Relaxed structures: GaAl2P3

In GaAl2P3, every P atom was replaced by N, As or Sb. Each began in the structure of GaAl2P3, and the atoms and the lattice relaxed within its symmetry.

GaAl2P3 (C222), relaxed in LDA (GPAW):
{"group": "C222", "cell": {"a": 5.438, "b": 16.312, "c": 5.435}, "sites": [["Al", "2a", 0, 0, 0], ["Al", "2c", 0, 0.5, 0.5], ["Al", "4h", 0, 0.1666, 0.5], ["Ga", "4g", 0, 0.3333, 0], ["P", "4k", 0.25, 0.25, 0.2515], ["P", "8l", 0.2493, 0.0831, 0.7492]]}

GaAl2N3 (C222), relaxed in r2SCAN (VASP):
{"group": "C222", "cell": {"a": 4.415, "b": 13.241, "c": 4.409}, "sites": [["Al", "2a", 0, 0, 0], ["Al", "2c", 0, 0.5, 0.5], ["Al", "4h", 0, 0.1655, 0.5], ["Ga", "4g", 0, 0.3341, 0], ["N", "4k", 0.25, 0.25, 0.263], ["N", "8l", 0.2438, 0.0809, 0.7447]]}

GaAl2N3 (C222), relaxed in PBEsol (VASP):
{"group": "C222", "cell": {"a": 4.419, "b": 13.254, "c": 4.412}, "sites": [["Al", "2a", 0, 0, 0], ["Al", "2c", 0, 0.5, 0.5], ["Al", "4h", 0, 0.1656, 0.5], ["Ga", "4g", 0, 0.3341, 0], ["N", "4k", 0.25, 0.25, 0.2613], ["N", "8l", 0.2445, 0.0812, 0.7452]]}

GaAl2N3 (C222), relaxed in LDA (GPAW):
{"group": "C222", "cell": {"a": 4.408, "b": 13.217, "c": 4.401}, "sites": [["Al", "2a", 0, 0, 0], ["Al", "2c", 0, 0.5, 0.5], ["Al", "4h", 0, 0.1652, 0.5], ["Ga", "4g", 0, 0.3343, 0], ["N", "4k", 0.25, 0.25, 0.2656], ["N", "8l", 0.2427, 0.0804, 0.7437]]}

GaAl2As3 (C222), relaxed in LDA (GPAW):
{"group": "C222", "cell": {"a": 5.636, "b": 16.906, "c": 5.634}, "sites": [["Al", "2a", 0, 0, 0], ["Al", "2c", 0, 0.5, 0.5], ["Al", "4h", 0, 0.1666, 0.5], ["As", "4k", 0.25, 0.25, 0.2508], ["As", "8l", 0.2496, 0.0832, 0.7494], ["Ga", "4g", 0, 0.3333, 0]]}

GaAl2Sb3 (C222), relaxed in LDA (GPAW):
{"group": "C222", "cell": {"a": 6.085, "b": 18.254, "c": 6.085}, "sites": [["Al", "2a", 0, 0, 0], ["Al", "2c", 0, 0.5, 0.5], ["Al", "4h", 0, 0.167, 0.5], ["Ga", "4g", 0, 0.3331, 0], ["Sb", "4k", 0.25, 0.25, 0.2477], ["Sb", "8l", 0.249, 0.4163, 0.7504]]}

GaAl2As3 (C222), held on the lattice of GaAl2P3, relaxed in LDA (GPAW):
{"group": "C222", "cell": {"a": 5.438, "b": 16.313, "c": 5.435}, "sites": [["Al", "2a", 0, 0, 0], ["Al", "2c", 0, 0.5, 0.5], ["Al", "4h", 0, 0.1666, 0.5], ["As", "4k", 0.25, 0.25, 0.2514], ["As", "8l", 0.2494, 0.0831, 0.7492], ["Ga", "4g", 0, 0.3333, 0]]}
